Relaxed structures: Cd3Se2Te

One point defect at a time was put into Cd3Se2Te: Se-on-Cd antisite (next to 3 Se and 1 Te); Te vacancy. The perfect cell has 36 atoms. Its lattice was held, and the atoms relaxed.

A neutral Se-on-Cd antisite (next to 3 Se and 1 Te) in Cd3Se2Te (Cmc21), 36-atom cell, relaxed in r2SCAN:
36
Lattice="0 -7.2477 7.6748 -6.6573 -7.2477 -3.8374 6.6573 -7.2477 -3.8374" pbc="T T T"
Se -2.18 -11.865 -6.245
Cd 0.078 -10.885 -5.207
Te 0.046 -15.37 -5.086
Se 4.4 -11.765 -2.587
Se -4.435 -11.68 -2.555
Cd 4.378 -7.285 -2.587
Cd -4.34 -7.193 -2.639
Te -0.06 -19.105 -2.483
Te -0.003 -11.681 -2.504
Cd -0.097 -14.497 -2.363
Cd 0.027 -7.338 -2.446
Se -2.247 -15.409 -1.269
Se 2.219 -15.362 -1.307
Cd 2.343 -10.703 -1.289
Se -2.24 -8.074 -1.269
Cd -2.27 -3.601 -1.251
Cd -2.338 -10.733 -1.217
Se 2.256 -8.076 -1.22
Cd 2.338 -3.497 -1.22
Cd -2.331 -14.347 1.081
Se 2.159 -11.865 1.111
Cd 2.299 -14.535 1.207
Cd -2.312 -7.192 1.238
Se 2.266 -19.014 1.262
Se -2.308 -11.684 1.27
Cd 2.449 -7.09 1.28
Cd -0.009 -10.922 2.411
Cd -0.051 -3.667 2.431
Se -4.363 -15.347 2.548
Te -0.055 -15.337 2.512
Te 0.046 -8.11 2.476
Se 4.394 -15.445 2.582
Se 4.254 -11.682 2.664
Cd -4.368 -10.742 2.661
Te 0.061 -11.754 5.115
Cd -0.006 -7.471 5.221

A neutral Se-on-Cd antisite (next to 3 Se and 1 Te) in Cd3Se2Te (Cmc21), 36-atom cell, relaxed in PBEsol:
36
Lattice="0 -7.1849 7.6042 -6.5925 -7.1849 -3.8021 6.5925 -7.1849 -3.8021" pbc="T T T"
Se -2.173 -11.769 -6.201
Cd 0.067 -10.796 -5.164
Te 0.05 -15.232 -5.035
Se 4.359 -11.653 -2.562
Cd -4.299 -7.12 -2.618
Te -0.022 -18.943 -2.479
Se -4.384 -11.584 -2.535
Te -0.009 -11.589 -2.484
Cd 4.331 -7.231 -2.55
Cd 0.027 -7.271 -2.421
Cd -0.112 -14.378 -2.338
Se -2.228 -15.337 -1.253
Se 2.193 -15.223 -1.3
Cd 2.312 -10.617 -1.273
Se -2.221 -7.995 -1.254
Cd -2.312 -10.628 -1.211
Se 2.227 -8.009 -1.193
Cd -2.252 -3.546 -1.236
Cd 2.307 -3.465 -1.21
Cd -2.303 -14.224 1.058
Se 2.132 -11.771 1.111
Se 2.245 -18.84 1.248
Cd 2.263 -14.418 1.196
Se -2.273 -11.588 1.248
Cd -2.289 -7.118 1.231
Cd 2.434 -7.031 1.286
Cd -0.01 -10.822 2.396
Cd -0.042 -3.632 2.414
Se -4.313 -15.212 2.523
Te -0.066 -15.209 2.496
Te 0.046 -8.036 2.452
Se 4.352 -15.287 2.56
Se 4.223 -11.582 2.627
Cd -4.312 -10.646 2.626
Te 0.05 -11.651 5.072
Cd 0.002 -7.4 5.171

A neutral Te vacancy in Cd3Se2Te (Cmc21), 36-atom cell, relaxed in r2SCAN:
35
Lattice="0 -7.2477 7.6748 -6.6573 -7.2477 -3.8374 6.6573 -7.2477 -3.8374" pbc="T T T"
Cd 0 -10.824 -5.211
Te 0 -15.421 -5.136
Se -4.436 -11.788 -2.573
Se 4.436 -11.788 -2.573
Cd -4.344 -7.223 -2.647
Cd 4.344 -7.223 -2.647
Te 0 -19.098 -2.452
Te 0 -11.76 -2.525
Cd 0 -14.6 -2.425
Cd 0 -6.334 -2.124
Cd -2.332 -10.667 -1.333
Cd 2.332 -10.667 -1.333
Se -2.152 -7.98 -1.301
Se 2.152 -7.98 -1.301
Cd -1.864 -3.905 -1.335
Cd 1.864 -3.905 -1.335
Se -2.237 -15.433 -1.232
Se 2.237 -15.433 -1.232
Se -2.336 -11.828 1.151
Se 2.336 -11.828 1.151
Cd -2.348 -7.219 1.244
Cd 2.348 -7.219 1.244
Se -2.354 -19.018 1.327
Se 2.354 -19.018 1.327
Cd -2.304 -14.573 1.29
Cd 2.304 -14.573 1.29
Cd 0 -10.906 1.819
Cd 0 -3.766 2.513
Se -4.438 -15.634 2.582
Se 4.438 -15.634 2.582
Te 0 -8.219 2.558
Cd -4.323 -10.853 2.673
Cd 4.323 -10.853 2.673
Te 0 -15.19 2.805
Cd 0 -7.43 5.335

A neutral Te vacancy in Cd3Se2Te (Cmc21), 36-atom cell, relaxed in PBEsol:
35
Lattice="0 -7.1849 7.6042 -6.5925 -7.1849 -3.8021 6.5925 -7.1849 -3.8021" pbc="T T T"
Cd 0 -10.727 -5.164
Te 0 -15.292 -5.089
Cd -4.31 -7.158 -2.628
Cd 4.31 -7.158 -2.628
Se -4.389 -11.683 -2.548
Te 0 -11.661 -2.507
Se 4.389 -11.683 -2.548
Te 0 -18.937 -2.431
Cd 0 -14.476 -2.405
Cd 0 -6.281 -2.106
Cd -2.302 -10.569 -1.319
Cd 2.302 -10.569 -1.319
Se -2.128 -7.9 -1.296
Se 2.128 -7.9 -1.296
Cd -1.826 -3.881 -1.324
Cd 1.826 -3.881 -1.324
Se -2.215 -15.301 -1.219
Se 2.215 -15.301 -1.219
Se -2.316 -11.729 1.135
Se 2.316 -11.729 1.135
Cd -2.326 -7.153 1.233
Cd 2.326 -7.153 1.233
Se -2.334 -18.851 1.32
Se 2.334 -18.851 1.32
Cd -2.276 -14.449 1.282
Cd 2.276 -14.449 1.282
Cd 0 -10.804 1.805
Te 0 -8.135 2.53
Cd 0 -3.736 2.491
Se -4.393 -15.509 2.557
Se 4.393 -15.509 2.557
Cd -4.283 -10.763 2.649
Cd 4.283 -10.763 2.649
Te 0 -15.053 2.805
Cd 0 -7.369 5.283
